Relaxed structures: W8PS11Se4

A second P atom was put on S sites at different distances from the first, in P-doped W2S3Se. All runs used one cell of 24 atoms, in which the atoms and the lattice relaxed.

W8PS11Se4 (P3m1), relaxed in PBE+D3(BJ):
{"group": "P3m1", "cell": {"a": 6.392, "c": 12.105}, "sites": [["P", "1a", 0, 0, 0.3802], ["S", "1a", 0, 0, 0.121], ["S", "1b", "1/3", "2/3", 0.8826], ["S", "3d", 0.0027, 0.5013, 0.1214], ["S", "3d", 0.3337, 0.1668, 0.883], ["S", "3d", 0.5004, 0.0007, 0.3773], ["Se", "1b", "1/3", "2/3", 0.6131], ["Se", "3d", 0.3319, 0.1659, 0.6126], ["W", "1a", 0, 0, 0.7555], ["W", "1b", "1/3", "2/3", 0.2501], ["W", "3d", 0.3323, 0.1662, 0.2497], ["W", "3d", 0.5002, 0.0004, 0.7551]]}

W4PS5Se2 (P3m1), close pair, relaxed in PBE+D3(BJ):
{"group": "P3m1", "cell": {"a": 6.412, "c": 11.911}, "sites": [["P", "1a", 0, 0, 0.118], ["P", "1a", 0, 0, 0.3778], ["S", "1b", "1/3", "2/3", 0.8855], ["S", "3d", 0.0013, 0.5006, 0.3781], ["S", "3d", 0.0015, 0.5007, 0.1184], ["S", "3d", 0.3309, 0.1654, 0.8864], ["Se", "1b", "1/3", "2/3", 0.6131], ["Se", "3d", 0.3318, 0.1659, 0.6119], ["W", "1a", 0, 0, 0.7565], ["W", "1b", "1/3", "2/3", 0.2485], ["W", "3d", 0.3359, 0.1679, 0.2484], ["W", "3d", 0.5004, 0.0009, 0.7572]]}

W4PS5Se2 (Cm), middle pair, relaxed in PBE+D3(BJ):
{"group": "Cm", "cell": {"a": 11.043, "b": 6.405, "c": 12.054, "beta": 90.1}, "sites": [["P", "2a", 0.1682, 0, 0.618], ["P", "2a", 0.1686, 0.5, 0.8862], ["S", "2a", 0.1665, 0.5, 0.6218], ["S", "2a", 0.1669, 0, 0.8827], ["S", "2a", 0.3311, 0.5, 0.1146], ["S", "2a", 0.3324, 0, 0.1146], ["S", "4b", 0.0827, 0.2514, 0.1146], ["S", "4b", 0.4174, 0.2484, 0.6249], ["S", "4b", 0.4178, 0.2515, 0.8795], ["Se", "2a", 0.3322, 0, 0.386], ["Se", "2a", 0.3331, 0.5, 0.386], ["Se", "4b", 0.0828, 0.2489, 0.3862], ["W", "2a", 0.1655, 0.5, 0.2434], ["W", "2a", 0.1655, 0, 0.2422], ["W", "2a", 0.3307, 0, 0.7527], ["W", "2a", 0.3312, 0.5, 0.7519], ["W", "4b", 0.0878, 0.25, 0.7523], ["W", "4b", 0.4156, 0.25, 0.2424]]}

W4PS5Se2 (Cm), far pair, relaxed in PBE+D3(BJ):
{"group": "Cm", "cell": {"a": 11.1, "b": 6.408, "c": 11.945, "beta": 90.04}, "sites": [["P", "2a", 0.1664, 0, 0.6201], ["P", "2a", 0.3332, 0, 0.1121], ["S", "2a", 0.1663, 0.5, 0.6233], ["S", "2a", 0.168, 0, 0.8821], ["S", "2a", 0.1681, 0.5, 0.8819], ["S", "2a", 0.3334, 0.5, 0.1152], ["S", "4b", 0.0829, 0.2497, 0.1146], ["S", "4b", 0.4158, 0.2503, 0.8821], ["S", "4b", 0.4171, 0.2498, 0.6228], ["Se", "2a", 0.3324, 0, 0.3871], ["Se", "2a", 0.3326, 0.5, 0.3867], ["Se", "4b", 0.0841, 0.2497, 0.3873], ["W", "2a", 0.1662, 0.5, 0.2431], ["W", "2a", 0.1669, 0, 0.2421], ["W", "2a", 0.3332, 0, 0.751], ["W", "2a", 0.3336, 0.5, 0.752], ["W", "4b", 0.0836, 0.2494, 0.7522], ["W", "4b", 0.4164, 0.2488, 0.2426]]}
